Relaxed structures: HfNb2Mo

In HfNb2Mo, a fraction x of the Hf atoms was replaced by Zr. Every composition used one cell of 12 atoms with 3 of these sites, and the atoms and the lattice relaxed.

HfNb2Mo (Cmmm), relaxed in PBEsol (our DFT code) (doubtful: the k-mesh, or the interpolation on it, may be too coarse):
{"group": "Cmmm", "cell": {"a": 4.551, "b": 4.561, "c": 6.856}, "sites": [["Hf", "2a", 0, 0, 0], ["Mo", "2d", 0, 0, 0.5], ["Nb", "4l", 0, 0.5, 0.2751]]}

HfNb2Mo (Cmmm), relaxed in BEEF-vdW (VASP) (doubtful: the k-mesh, or the interpolation on it, may be too coarse):
{"group": "Cmmm", "cell": {"a": 4.61, "b": 4.619, "c": 6.948}, "sites": [["Hf", "2a", 0, 0, 0], ["Mo", "2d", 0, 0, 0.5], ["Nb", "4l", 0, 0.5, 0.2756]]}

HfNb2Mo (Cmmm), relaxed in r2SCAN (our DFT code) (doubtful: the k-mesh, or the interpolation on it, may be too coarse):
{"group": "Cmmm", "cell": {"a": 4.59, "b": 4.6, "c": 6.943}, "sites": [["Hf", "2a", 0, 0, 0], ["Mo", "2d", 0, 0, 0.5], ["Nb", "4l", 0, 0.5, 0.2773]]}

HfNb2Mo (Cmmm), relaxed in HSE06 (our DFT code) (doubtful: the k-mesh, or the interpolation on it, may be too coarse):
{"group": "Cmmm", "cell": {"a": 4.571, "b": 4.575, "c": 6.995}, "sites": [["Hf", "2a", 0, 0, 0], ["Mo", "2d", 0, 0, 0.5], ["Nb", "4l", 0, 0.5, 0.2811]]}

Hf2ZrNb6Mo3 (Cmmm), relaxed in BEEF-vdW (VASP) (doubtful: the k-mesh, or the interpolation on it, may be too coarse):
{"group": "Cmmm", "cell": {"a": 4.611, "b": 13.866, "c": 6.967}, "sites": [["Hf", "4i", 0, 0.3321, 0], ["Mo", "2d", 0, 0, 0.5], ["Mo", "4j", 0, 0.3333, 0.5], ["Nb", "4l", 0, 0.5, 0.2762], ["Nb", "8n", 0, 0.167, 0.2762], ["Zr", "2a", 0, 0, 0]]}

Hf2ZrNb6Mo3 (Cmmm), relaxed in r2SCAN (our DFT code) (doubtful: the k-mesh, or the interpolation on it, may be too coarse):
{"group": "Cmmm", "cell": {"a": 4.588, "b": 13.811, "c": 6.967}, "sites": [["Hf", "4i", 0, 0.3318, 0], ["Mo", "2d", 0, 0, 0.5], ["Mo", "4j", 0, 0.3332, 0.5], ["Nb", "4l", 0, 0.5, 0.2783], ["Nb", "8n", 0, 0.1671, 0.2779], ["Zr", "2a", 0, 0, 0]]}

Hf2ZrNb6Mo3 (Cmmm), relaxed in HSE06 (our DFT code) (doubtful: the k-mesh, or the interpolation on it, may be too coarse):
{"group": "Cmmm", "cell": {"a": 4.567, "b": 13.732, "c": 7.013}, "sites": [["Hf", "4i", 0, 0.3321, 0], ["Mo", "2d", 0, 0, 0.5], ["Mo", "4j", 0, 0.3331, 0.5], ["Nb", "4l", 0, 0.5, 0.2822], ["Nb", "8n", 0, 0.1673, 0.2812], ["Zr", "2a", 0, 0, 0]]}

HfZr2Nb6Mo3 (Cmmm), relaxed in r2SCAN (our DFT code) (doubtful: the k-mesh, or the interpolation on it, may be too coarse):
{"group": "Cmmm", "cell": {"a": 4.588, "b": 13.817, "c": 6.991}, "sites": [["Hf", "2a", 0, 0, 0], ["Mo", "2d", 0, 0, 0.5], ["Mo", "4j", 0, 0.3335, 0.5], ["Nb", "4l", 0, 0.5, 0.2786], ["Nb", "8n", 0, 0.1661, 0.2789], ["Zr", "4i", 0, 0.3349, 0]]}

HfZr2Nb6Mo3 (Cmmm), relaxed in HSE06 (our DFT code) (doubtful: the k-mesh, or the interpolation on it, may be too coarse):
{"group": "Cmmm", "cell": {"a": 4.563, "b": 13.738, "c": 7.031}, "sites": [["Hf", "2a", 0, 0, 0], ["Mo", "2d", 0, 0, 0.5], ["Mo", "4j", 0, 0.3335, 0.5], ["Nb", "4l", 0, 0.5, 0.2814], ["Nb", "8n", 0, 0.166, 0.2822], ["Zr", "4i", 0, 0.3349, 0]]}

ZrNb2Mo (Cmmm), relaxed in PBEsol (our DFT code) (doubtful: the k-mesh, or the interpolation on it, may be too coarse):
{"group": "Cmmm", "cell": {"a": 4.56, "b": 4.561, "c": 6.895}, "sites": [["Mo", "2d", 0, 0, 0.5], ["Nb", "4l", 0, 0.5, 0.2764], ["Zr", "2a", 0, 0, 0]]}
